Relaxed structures: WB2

One point defect at a time was put into WB2: B vacancy; B interstitial; O interstitial. The perfect cell has 36 atoms. Its lattice was held, and the atoms relaxed.

WB2 (R-3m), relaxed in r2SCAN+rVV10:
{"group": "R-3m", "cell": {"a": 2.923, "c": 11.555}, "sites": [["B", "6c", 0, 0, 0.1945], ["W", "3a", 0, 0, 0]]}

A neutral B vacancy in WB2 (R-3m), 36-atom cell, relaxed in r2SCAN:
35
Lattice="-4.3916 4.2259 -3.8543 -4.3916 -4.2259 3.8543 0 1.6903 7.7085" pbc="T T T"
W -5.857 0 0.004
W -2.926 0 0.004
W 0 0.004 0.019
W -4.392 2.507 0.008
B -5.845 -1.7 1.599
B -2.939 -1.7 1.599
B -7.211 0.907 1.575
B -4.392 0.861 1.601
B -1.572 0.907 1.575
B -5.84 3.386 1.6
B -2.943 3.386 1.6
B -4.392 2.543 2.233
B -5.874 -0.016 2.254
B -2.909 -0.016 2.254
W -5.86 -1.687 3.855
W -2.923 -1.687 3.855
W -4.392 0.838 3.86
W -7.287 0.861 3.864
W -1.496 0.861 3.864
W -5.855 3.392 3.861
W -2.928 3.392 3.861
B -4.392 4.099 5.426
B -4.392 -0.833 5.462
B -5.859 1.683 5.451
B -2.924 1.683 5.451
B -5.836 -1.702 6.109
B -2.947 -1.702 6.109
B -7.324 0.848 6.106
B -4.392 0.842 6.1
B -1.459 0.848 6.106
B -5.859 3.406 6.106
B -2.924 3.406 6.106
W -4.392 -0.866 7.715
B -4.392 -2.544 9.339
B -4.392 -0.849 9.97

A neutral B vacancy in WB2 (R-3m), 36-atom cell, relaxed in PBEsol:
35
Lattice="-4.371 4.206 -3.8494 -4.371 -4.206 3.8494 0 1.6824 7.6988" pbc="T T T"
W -5.829 0 0.003
W -2.913 0 0.003
W 0 0.004 0.016
W -4.371 2.497 0.008
B -5.816 -1.692 1.594
B -2.926 -1.692 1.594
B -7.192 0.893 1.574
B -4.371 0.857 1.596
B -1.55 0.893 1.574
B -5.815 3.369 1.595
B -2.927 3.369 1.595
B -4.371 2.531 2.236
B -5.846 -0.015 2.254
B -2.896 -0.015 2.254
W -5.831 -1.68 3.85
W -2.911 -1.68 3.85
W -4.371 0.835 3.855
W -7.255 0.855 3.858
W -1.487 0.855 3.858
W -5.829 3.375 3.855
W -2.913 3.375 3.855
B -5.832 1.678 5.441
B -2.91 1.678 5.441
B -4.371 4.098 5.421
B -4.371 -0.829 5.451
B -5.81 -1.694 6.105
B -2.932 -1.694 6.105
B -7.288 0.843 6.101
B -4.371 0.839 6.097
B -1.454 0.843 6.101
B -5.831 3.389 6.101
B -2.911 3.389 6.101
W -4.371 -0.859 7.704
B -4.371 -2.533 9.322
B -4.371 -0.845 9.96

A neutral B vacancy in WB2 (R-3m), 36-atom cell, relaxed in r2SCAN+rVV10:
35
Lattice="-4.3839 4.2184 -3.8515 -4.3839 -4.2184 3.8515 0 1.6873 7.7031" pbc="T T T"
W -5.846 0 0.004
W -2.921 0 0.004
W 0 0.005 0.018
W -4.384 2.505 0.008
B -5.834 -1.697 1.597
B -2.934 -1.697 1.597
B -7.204 0.902 1.574
B -4.384 0.86 1.599
B -1.564 0.902 1.574
B -5.83 3.38 1.599
B -2.937 3.38 1.599
B -4.384 2.538 2.233
B -5.864 -0.016 2.252
B -2.904 -0.016 2.252
W -5.849 -1.684 3.852
W -2.918 -1.684 3.852
W -4.384 0.837 3.857
W -7.276 0.858 3.861
W -1.492 0.858 3.861
W -5.845 3.386 3.858
W -2.922 3.386 3.858
B -5.849 1.681 5.447
B -2.919 1.681 5.447
B -4.384 4.098 5.423
B -4.384 -0.831 5.457
B -5.826 -1.7 6.105
B -2.942 -1.7 6.105
B -7.311 0.846 6.102
B -4.384 0.841 6.097
B -1.457 0.846 6.102
B -5.848 3.4 6.102
B -2.919 3.4 6.102
W -4.384 -0.863 7.709
B -4.384 -2.54 9.332
B -4.384 -0.848 9.964

A neutral B interstitial in WB2 (R-3m), 36-atom cell, relaxed in r2SCAN:
{"group": "C2/m", "cell": {"a": 11.439, "b": 8.783, "c": 7.892, "beta": 120.0}, "sites": [["B", "2d", 0, 0.5, 0.5], ["B", "4i", 0.0764, 0, 0.6181], ["B", "4i", 0.0765, 0.5, 0.1176], ["B", "4i", 0.1717, 0, 0.1291], ["B", "4i", 0.1818, 0.5, 0.638], ["B", "8j", 0.0763, 0.1668, 0.1181], ["B", "8j", 0.08, 0.3257, 0.6239], ["B", "8j", 0.1737, 0.3333, 0.1321], ["B", "8j", 0.1748, 0.1648, 0.6319], ["W", "4i", 0.1243, 0, 0.3746], ["W", "4i", 0.1244, 0.5, 0.8752], ["W", "8j", 0.1249, 0.3338, 0.3741], ["W", "8j", 0.1251, 0.1663, 0.8756]]}

A neutral B interstitial in WB2 (R-3m), 36-atom cell, relaxed in PBEsol:
{"group": "C2/m", "cell": {"a": 11.403, "b": 8.742, "c": 7.881, "beta": 120.14}, "sites": [["B", "2d", 0, 0.5, 0.5], ["B", "4i", 0.0764, 0, 0.6185], ["B", "4i", 0.0764, 0.5, 0.1179], ["B", "4i", 0.1717, 0, 0.1286], ["B", "4i", 0.1819, 0.5, 0.6379], ["B", "8j", 0.0762, 0.1669, 0.1184], ["B", "8j", 0.08, 0.3256, 0.6241], ["B", "8j", 0.1737, 0.3333, 0.1317], ["B", "8j", 0.175, 0.1647, 0.6315], ["W", "4i", 0.1243, 0, 0.3745], ["W", "4i", 0.1246, 0.5, 0.8755], ["W", "8j", 0.1249, 0.3336, 0.3742], ["W", "8j", 0.1251, 0.1663, 0.8756]]}

A neutral B interstitial in WB2 (R-3m), 36-atom cell, relaxed in r2SCAN+rVV10:
{"group": "C2/m", "cell": {"a": 11.424, "b": 8.768, "c": 7.886, "beta": 120.04}, "sites": [["B", "2d", 0, 0.5, 0.5], ["B", "4i", 0.0764, 0, 0.6182], ["B", "4i", 0.0764, 0.5, 0.1177], ["B", "4i", 0.1717, 0, 0.129], ["B", "4i", 0.1818, 0.5, 0.638], ["B", "8j", 0.0763, 0.1669, 0.1182], ["B", "8j", 0.08, 0.3256, 0.6239], ["B", "8j", 0.1737, 0.3333, 0.132], ["B", "8j", 0.1749, 0.1647, 0.6318], ["W", "4i", 0.1243, 0, 0.3746], ["W", "4i", 0.1244, 0.5, 0.8752], ["W", "8j", 0.1249, 0.3338, 0.3741], ["W", "8j", 0.1251, 0.1663, 0.8756]]}

A neutral O interstitial in WB2 (R-3m), 36-atom cell, relaxed in r2SCAN:
37
Lattice="-4.3916 4.2259 -3.8543 -4.3916 -4.2259 3.8543 0 1.6903 7.7085" pbc="T T T"
B -4.362 2.552 -2.247
B -4.391 4.242 -1.625
W -4.388 2.513 -0.02
B -7.319 0.771 1.545
B -5.792 3.412 1.529
B -5.885 -1.674 1.607
B -2.928 -1.661 1.568
B -4.392 0.839 1.575
B -1.464 0.839 1.575
B -2.928 3.335 1.609
B -5.856 0.016 2.229
B -2.928 0.014 2.221
B -4.406 2.511 2.22
W -5.859 -1.713 3.835
W -2.928 -1.703 3.844
W -4.391 0.847 3.824
W -1.465 0.847 3.824
W -2.928 3.383 3.845
W -7.319 0.61 3.879
W -5.652 3.503 3.88
B -4.455 -0.813 5.383
B -5.831 1.689 5.426
B -2.928 1.69 5.427
B -2.928 -1.677 5.87
B -5.842 -1.715 6.075
B -4.383 0.844 6.065
B -1.472 0.844 6.065
B -7.319 0.862 6.054
B -5.861 3.383 6.051
B -2.928 3.368 6.088
O -2.928 -1.691 7.235
W -4.595 -0.723 7.734
W -5.858 1.712 7.676
W -2.928 1.68 7.694
B -4.416 -2.536 9.28
B -4.386 -0.843 9.905
W -4.39 -2.514 11.531

A neutral O interstitial in WB2 (R-3m), 36-atom cell, relaxed in PBEsol:
37
Lattice="-4.371 4.206 -3.8494 -4.371 -4.206 3.8494 0 1.6824 7.6988" pbc="T T T"
B -4.339 2.542 -2.247
B -4.372 4.22 -1.62
W -4.369 2.498 -0.02
B -7.285 0.772 1.545
B -5.768 3.395 1.529
B -5.86 -1.664 1.602
B -2.914 -1.655 1.562
B -4.371 0.834 1.569
B -1.457 0.834 1.569
B -2.914 3.316 1.604
B -5.827 0.014 2.23
B -2.914 0.013 2.221
B -4.383 2.499 2.221
W -5.83 -1.708 3.829
W -2.914 -1.692 3.832
W -4.371 0.843 3.819
W -1.457 0.843 3.819
W -2.914 3.367 3.839
W -7.285 0.609 3.875
W -5.629 3.484 3.872
B -4.432 -0.811 5.378
B -5.807 1.682 5.415
B -2.914 1.682 5.416
B -2.914 -1.667 5.864
B -5.832 3.369 6.047
B -5.816 -1.707 6.07
B -4.365 0.843 6.06
B -1.463 0.843 6.06
B -7.285 0.854 6.053
B -2.914 3.352 6.083
O -2.914 -1.686 7.237
W -4.57 -0.722 7.721
W -5.832 1.707 7.666
W -2.914 1.673 7.682
B -4.392 -2.524 9.265
B -4.367 -0.837 9.896
W -4.367 -2.499 11.516

A neutral O interstitial in WB2 (R-3m), 36-atom cell, relaxed in r2SCAN+rVV10:
37
Lattice="-4.3839 4.2184 -3.8515 -4.3839 -4.2184 3.8515 0 1.6873 7.7031" pbc="T T T"
B -4.354 2.548 -2.246
B -4.384 4.235 -1.623
W -4.381 2.507 -0.02
B -7.306 0.77 1.545
B -5.782 3.406 1.528
B -5.875 -1.67 1.606
B -2.923 -1.659 1.566
B -4.384 0.837 1.573
B -1.461 0.837 1.573
B -2.923 3.328 1.607
B -5.845 0.016 2.229
B -2.923 0.014 2.22
B -4.398 2.506 2.219
W -5.848 -1.711 3.832
W -2.923 -1.699 3.841
W -4.383 0.846 3.821
W -1.462 0.846 3.821
W -2.923 3.377 3.842
W -7.306 0.609 3.877
W -5.642 3.497 3.877
B -4.447 -0.812 5.38
B -5.821 1.687 5.421
B -2.923 1.687 5.422
B -2.923 -1.673 5.866
B -5.851 3.377 6.047
B -5.831 -1.712 6.071
B -4.375 0.843 6.061
B -1.47 0.843 6.061
B -7.306 0.86 6.051
B -2.923 3.362 6.084
O -2.923 -1.688 7.231
W -4.587 -0.722 7.728
W -5.848 1.71 7.671
W -2.923 1.677 7.688
B -4.408 -2.532 9.272
B -4.378 -0.841 9.899
W -4.382 -2.508 11.522
